Relaxed structures: Au2InGa2

The outermost plane of Ga on both faces of a (0001) film of Au2InGa2 was replaced by Al, Ge or Sn. The film has 10 atoms in its cell. They relaxed, at the in-plane lattice that an earlier step gave it.

A (0001) film of Au2InGa2, about 13 Å thick (on the ordered crystal's own axes), relaxed in PBEsol (VASP):
10
Lattice="4.2329 0 0 -2.1164 3.6658 0 0 0 24.1417" pbc="T T F"
Ga 2.116 1.222 6.731
Au 0 2.444 7.424
In 0 0 8.915
Au 0 2.444 10.335
Ga 2.116 1.222 11.2
Ga 0 2.444 12.941
Au 2.116 1.222 13.806
In 0 0 15.227
Au 2.116 1.222 16.718
Ga 0 2.444 17.411

A (0001) film of Au2InGa2, about 13 Å thick (on the ordered crystal's own axes), with Al for the outermost Ga, relaxed in PBEsol (VASP):
10
Lattice="4.2329 0 0 -2.1164 3.6658 0 0 0 23.6761" pbc="T T F"
Al 2.116 1.222 6.55
Au 0 2.444 7.153
In 0 0 8.664
Au 0 2.444 10.094
Ga 2.116 1.222 10.969
Ga 0 2.444 12.707
Au 2.116 1.222 13.582
In 0 0 15.012
Au 2.116 1.222 16.523
Al 0 2.444 17.127

A (0001) film of Au2InGa2, about 13 Å thick (on the ordered crystal's own axes), with Ge for the outermost Ga, relaxed in PBEsol (VASP):
10
Lattice="4.2329 0 0 -2.1164 3.6658 0 0 0 23.6761" pbc="T T F"
Ge 2.116 1.222 6.539
Au 0 2.444 7.167
In 0 0 8.654
Au 0 2.444 10.094
Ga 2.116 1.222 10.982
Ga 0 2.444 12.694
Au 2.116 1.222 13.582
In 0 0 15.022
Au 2.116 1.222 16.509
Ge 0 2.444 17.137

A (0001) film of Au2InGa2, about 13 Å thick (on the ordered crystal's own axes), with Sn for the outermost Ga, relaxed in PBEsol (VASP):
10
Lattice="4.2329 0 0 -2.1164 3.6658 0 0 0 23.6761" pbc="T T F"
Sn 2.116 1.222 5.881
Au 0 2.444 7.123
In 0 0 8.588
Au 0 2.444 10.082
Ga 2.116 1.222 10.964
Ga 0 2.444 12.712
Au 2.116 1.222 13.594
In 0 0 15.088
Au 2.116 1.222 16.553
Sn 0 2.444 17.796
